Relaxed structures: PtNiGe2

Biaxial strain was applied to PtNiGe2 in the (001) plane. Positive strain is tensile. Indices refer to the conventional cell of the ordered crystal (P21/m). The atoms and the rest of the lattice relaxed, so that the only stress is the imposed one.

PtNiGe2 (P21/m), relaxed in SCAN (VASP):
{"group": "P2_1/m", "cell": {"a": 5.401, "b": 3.579, "c": 6.013, "beta": 90.05}, "sites": [["Ge", "2e", 0.2092, 0.75, 0.5834], ["Ge", "2e", 0.3236, 0.25, 0.0893], ["Ni", "2e", 0.4956, 0.25, 0.6968], ["Pt", "2e", 0.0012, 0.75, 0.2]]}

PtNiGe2 (P21/m), -1% biaxial strain in the (001) plane, relaxed in PBE (VASP):
{"group": "P2_1/m", "cell": {"a": 5.465, "b": 3.606, "c": 6.179, "beta": 90.11}, "sites": [["Ge", "2e", 0.2093, 0.75, 0.5819], ["Ge", "2e", 0.3268, 0.25, 0.0882], ["Ni", "2e", 0.496, 0.25, 0.6953], ["Pt", "2e", 0.0003, 0.75, 0.1986]]}

PtNiGe2 (P21/m), -1% biaxial strain in the (001) plane, relaxed in SCAN (VASP):
{"group": "P2_1/m", "cell": {"a": 5.343, "b": 3.544, "c": 6.084, "beta": 90.11}, "sites": [["Ge", "2e", 0.2111, 0.75, 0.5822], ["Ge", "2e", 0.3236, 0.25, 0.0861], ["Ni", "2e", 0.4973, 0.25, 0.6989], ["Pt", "2e", 0.0013, 0.75, 0.2016]]}

PtNiGe2 (P21/m), -0.5% biaxial strain in the (001) plane, relaxed in PBE (VASP):
{"group": "P2_1/m", "cell": {"a": 5.492, "b": 3.624, "c": 6.143, "beta": 90.08}, "sites": [["Ge", "2e", 0.2088, 0.75, 0.583], ["Ge", "2e", 0.3266, 0.25, 0.0893], ["Ni", "2e", 0.496, 0.25, 0.6948], ["Pt", "2e", 0.0002, 0.75, 0.1981]]}

PtNiGe2 (P21/m), -0.5% biaxial strain in the (001) plane, relaxed in SCAN (VASP):
{"group": "P2_1/m", "cell": {"a": 5.37, "b": 3.562, "c": 6.049, "beta": 90.1}, "sites": [["Ge", "2e", 0.2104, 0.75, 0.5829], ["Ge", "2e", 0.3237, 0.25, 0.0875], ["Ni", "2e", 0.4973, 0.25, 0.6983], ["Pt", "2e", 0.001, 0.75, 0.2008]]}

PtNiGe2 (P21/m), +0.5% biaxial strain in the (001) plane, relaxed in PBE (VASP):
{"group": "P2_1/m", "cell": {"a": 5.548, "b": 3.661, "c": 6.074, "beta": 90.02}, "sites": [["Ge", "2e", 0.2079, 0.75, 0.5851], ["Ge", "2e", 0.3263, 0.25, 0.0914], ["Ni", "2e", 0.496, 0.25, 0.6938], ["Pt", "2e", 0.0002, 0.75, 0.1974]]}

PtNiGe2 (P21/m), +0.5% biaxial strain in the (001) plane, relaxed in SCAN (VASP):
{"group": "P2_1/m", "cell": {"a": 5.424, "b": 3.597, "c": 5.981, "beta": 90.03}, "sites": [["Ge", "2e", 0.2081, 0.75, 0.5843], ["Ge", "2e", 0.3237, 0.25, 0.0906], ["Ni", "2e", 0.4955, 0.25, 0.6959], ["Pt", "2e", 0.0011, 0.75, 0.1994]]}

PtNiGe2 (P21/m), +1% biaxial strain in the (001) plane, relaxed in PBE (VASP):
{"group": "P2_1/m", "cell": {"a": 5.575, "b": 3.679, "c": 6.04, "beta": 90.0}, "sites": [["Ge", "2e", 0.2075, 0.75, 0.5862], ["Ge", "2e", 0.3262, 0.25, 0.0925], ["Ni", "2e", 0.496, 0.25, 0.6932], ["Pt", "2e", 0, 0.75, 0.1971]]}

PtNiGe2 (P21/m), +1% biaxial strain in the (001) plane, other dimensions held, relaxed in PBE (VASP):
{"group": "P2_1/m", "cell": {"a": 5.575, "b": 3.679, "c": 6.109, "beta": 90.06}, "sites": [["Ge", "2e", 0.2085, 0.75, 0.5851], ["Ge", "2e", 0.3247, 0.25, 0.0913], ["Ni", "2e", 0.4972, 0.25, 0.6947], ["Pt", "2e", 0.0008, 0.25, 0.8018]]}
